Relaxed structures: YSc3InN5

In YSc3InN5, one N atom in 15 (site 4 of 5) was replaced by O or Si. All runs used one cell of 30 atoms, in which the atoms and the lattice relaxed.

YSc3InN5 (R3m), relaxed in r2SCAN (VASP):
{"group": "R3m", "cell": {"a": 3.279, "c": 39.737}, "sites": [["In", "3a", 0, 0, 0.0021], ["N", "3a", 0, 0, 0.1004], ["N", "3a", 0, 0, 0.3017], ["N", "3a", 0, 0, 0.4986], ["N", "3a", 0, 0, 0.7033], ["N", "3a", 0, 0, 0.8968], ["Sc", "3a", 0, 0, 0.1973], ["Sc", "3a", 0, 0, 0.4009], ["Sc", "3a", 0, 0, 0.7992], ["Y", "3a", 0, 0, 0.5996]]}

O substituting for N (site 4 of 5) in YSc3InN5 (R3m), 1 in 15, relaxed in r2SCAN (VASP):
30
Lattice="-4.9115 2.8357 -0.0001 0 5.6714 0.0001 -1.6375 -0.9454 -13.2485" pbc="T T T"
In -3.275 1.89 -13.185
In -4.912 4.726 -13.185
In -1.637 4.726 -13.171
N -4.914 2.834 -11.762
N -1.638 2.838 -11.762
N -3.272 5.67 -11.762
Sc -1.637 0.995 -10.569
Sc -3.317 3.756 -10.569
Sc -4.868 6.592 -10.569
N -3.275 1.89 -9.272
N -4.912 4.726 -9.272
O -1.638 4.726 -9.269
Sc -1.637 2.797 -7.939
Sc -4.878 2.855 -7.939
Sc -3.308 5.691 -7.939
N -1.637 0.943 -6.716
N -3.273 3.782 -6.717
N -4.913 6.617 -6.716
Sc -3.274 1.89 -5.392
Sc -4.912 4.726 -5.392
Sc -1.638 4.726 -5.41
N -4.91 2.837 -4.11
N -1.637 2.834 -4.109
N -3.276 5.672 -4.109
Y -1.637 0.944 -2.685
Y -3.274 3.781 -2.685
Y -4.912 6.617 -2.685
N -3.275 1.891 -1.236
N -4.912 4.726 -1.236
N -1.637 4.726 -1.237

O substituting for N (site 4 of 5) in YSc3InN5 (R3m), 1 in 15, relaxed in PBEsol (VASP):
30
Lattice="-4.8785 2.8166 -0.0001 0 5.6332 0.0001 -1.6265 -0.939 -13.1429" pbc="T T T"
In -3.253 1.877 -13.079
In -4.879 4.694 -13.079
In -1.626 4.694 -13.067
N -4.881 2.815 -11.656
N -1.627 2.82 -11.656
N -3.25 5.631 -11.656
Sc -1.626 0.987 -10.48
Sc -3.294 3.731 -10.48
Sc -4.837 6.548 -10.48
N -3.253 1.877 -9.194
N -4.879 4.694 -9.194
O -1.627 4.694 -9.19
Sc -4.848 2.834 -7.876
Sc -1.626 2.781 -7.876
Sc -3.283 5.651 -7.876
N -1.626 0.937 -6.663
N -3.251 3.756 -6.663
N -4.88 6.573 -6.663
Sc -3.252 1.877 -5.353
Sc -4.879 4.694 -5.353
Sc -1.627 4.694 -5.369
N -4.877 2.818 -4.083
N -1.626 2.814 -4.083
N -3.254 5.634 -4.083
Y -1.626 0.938 -2.667
Y -3.252 3.755 -2.667
Y -4.879 6.573 -2.667
N -3.253 1.878 -1.235
N -4.878 4.694 -1.235
N -1.626 4.694 -1.235

Si substituting for N (site 4 of 5) in YSc3InN5 (R3m), 1 in 15, relaxed in r2SCAN (VASP):
30
Lattice="-5.0025 2.8879 0.0002 0.0002 5.7762 -0.0002 -1.6668 -0.9624 -13.3916" pbc="T T T"
In -1.665 4.815 -13.316
N -5.008 2.885 -11.997
N -1.666 2.898 -11.995
N -3.326 5.772 -11.995
Sc -1.667 1.121 -10.776
Sc -3.471 3.772 -10.777
Sc -4.865 6.661 -10.776
N -3.334 1.925 -9.365
N -5.002 4.814 -9.365
Si -1.667 4.814 -9.313
Sc -1.667 2.691 -7.978
Sc -4.831 2.987 -7.978
Sc -3.505 5.875 -7.978
N -1.668 0.982 -6.657
N -3.352 3.841 -6.655
N -4.986 6.729 -6.657
Sc -1.668 4.813 -5.477
Sc -3.334 1.925 -5.394
Sc -5.002 4.814 -5.394
N -5 2.889 -4.11
N -1.667 2.885 -4.109
N -3.337 5.777 -4.109
Y -1.664 0.957 -2.704
Y -3.335 3.851 -2.704
Y -5.006 6.745 -2.704
N -3.337 1.926 -1.294
N -5.002 4.811 -1.294
N -1.665 4.815 -1.295
In -1.667 2.887 -0.006
In -3.335 5.777 -0.006

Si substituting for N (site 4 of 5) in YSc3InN5 (R3m), 1 in 15, relaxed in PBEsol (VASP):
30
Lattice="-4.9685 2.8682 0.0002 0.0003 5.737 -0.0002 -1.6556 -0.9559 -13.2653" pbc="T T T"
In -1.654 4.782 -13.195
N -4.983 2.86 -11.861
N -1.655 2.889 -11.859
N -3.294 5.727 -11.859
Sc -1.655 1.12 -10.674
Sc -3.453 3.743 -10.675
Sc -4.826 6.612 -10.674
N -3.311 1.912 -9.278
N -4.968 4.781 -9.278
Si -1.655 4.781 -9.209
Sc -1.656 2.664 -7.898
Sc -4.791 2.971 -7.898
Sc -3.489 5.839 -7.898
N -1.656 0.972 -6.599
N -3.327 3.816 -6.598
N -4.954 6.685 -6.599
Sc -3.312 1.912 -5.351
Sc -4.968 4.781 -5.351
Sc -1.657 4.78 -5.433
N -4.966 2.87 -4.076
N -1.656 2.865 -4.074
N -3.315 5.738 -4.074
Y -1.653 0.951 -2.69
Y -3.312 3.824 -2.689
Y -4.972 6.698 -2.69
N -3.314 1.913 -1.283
N -4.969 4.778 -1.283
N -1.654 4.782 -1.285
In -1.656 2.868 -0.008
In -3.313 5.737 -0.008
